Trigonal LiPO3 from first principles

This crystal was derived from AgNO3 (R3m) by replacing N by P, then replacing Ag by Li.

Method
Structure relaxed by rev-vdW-DF2 in the program VASP. Also run on that structure: G0W0@PBEsol (VASP) and the hybrid HSE06@PBE (GPAW).

Computing times, on virtual CPUs of a shared server
Method | k-points | One run
rev-vdW-DF2 (VASP) | 7×7×7 | not given
HSE06@PBE (GPAW) | 4×4×4 | 46 s on 2 CPUs
G0W0@PBEsol (VASP) | 3×3×3 | not given
One run is the wall time to compute the 5-atom cell from scratch, at fixed geometry with those k-points, plus any analysis of its bands, orbitals and charges, which differs between methods.

An atom moved by 1.0 Å as the cell relaxed, so its bonds may not be those that it was built with. A machine-learned potential finds that this structure, once disturbed, distorts and gains at least 287 meV per atom. The G0W0@PBEsol gap is rough, as its k-mesh is coarse. The formation energy's elemental references include orthorhombic P.

Structure
{"space_group": "R3m (No. 160, hexagonal axes)", "abc_angstrom": [5.623, 5.623, 8.543], "angles": [90, 90, 120], "sites": [["P", "3a", 0, 0, 0.5386], ["O", "9b", 0.1809, 0.3618, 0.209], ["Li", "3a", 0, 0, 0.1357]]}

Li has 3 O at 1.87 Å; P has 3 O at 1.48 Å.

Stability
At 0 K, rev-vdW-DF2 finds it unstable, with imaginary vibration at the zone centre (down to 53i cm⁻¹).

Properties
Property | Method and value
Band gap (eV) | rev-vdW-DF2 gives 3.08, G0W0@PBEsol gives 6.50, HSE06@PBE gives 5.06
Formation energy (eV/atom) | rev-vdW-DF2 gives −2.084
Volume per atom (Å³) | rev-vdW-DF2 gives 15.60
Harmonic-mean electron mass (m_e) | rev-vdW-DF2 gives 0.711
Harmonic-mean hole mass (m_e) | rev-vdW-DF2 gives 2.36
Highest TO phonon at Γ (cm⁻¹) | rev-vdW-DF2 gives 1239

In rev-vdW-DF2 the gap is indirect; the valence edge is mainly O p. Local-orbital optB88-vdW in the program SIESTA disagrees on the volume per atom, giving 13.62 Å³.